Relaxed structures: HfZrO4

One point defect at a time was put into HfZrO4: Hf vacancy; Zr-on-Hf antisite. The perfect cell has 48 atoms. Its lattice was held, and the atoms relaxed.

A neutral Zr-on-Hf antisite in HfZrO4 (Pmmn), 48-atom cell, relaxed in PBEsol (GPAW):
{"group": "Fmm2", "cell": {"a": 7.147, "b": 14.293, "c": 20.611}, "sites": [["Hf", "4a", 0, 0, 0.4377], ["Hf", "8c", 0, 0.2498, 0.9373], ["Hf", "16e", 0.2499, 0.1251, 0.3126], ["O", "8b", 0.25, 0.25, 0.0114], ["O", "8b", 0.25, 0.25, 0.1367], ["O", "8b", 0.25, 0.25, 0.2617], ["O", "8b", 0.25, 0.25, 0.3864], ["O", "8c", 0, 0.1247, 0.9882], ["O", "8c", 0, 0.1249, 0.3636], ["O", "8c", 0, 0.125, 0.1132], ["O", "8c", 0, 0.125, 0.2386], ["O", "8c", 0, 0.125, 0.7385], ["O", "8c", 0, 0.125, 0.6133], ["O", "8c", 0, 0.1253, 0.4882], ["O", "8c", 0, 0.1257, 0.8633], ["O", "8d", 0.2479, 0, 0.5117], ["O", "8d", 0.2497, 0, 0.8865], ["O", "8d", 0.2499, 0, 0.7619], ["O", "8d", 0.25, 0, 0.1368], ["Zr", "4a", 0, 0, 0.1876], ["Zr", "4a", 0, 0, 0.6876], ["Zr", "4a", 0, 0, 0.9374], ["Zr", "8c", 0, 0.25, 0.1875], ["Zr", "16e", 0.2497, 0.125, 0.5624]]}
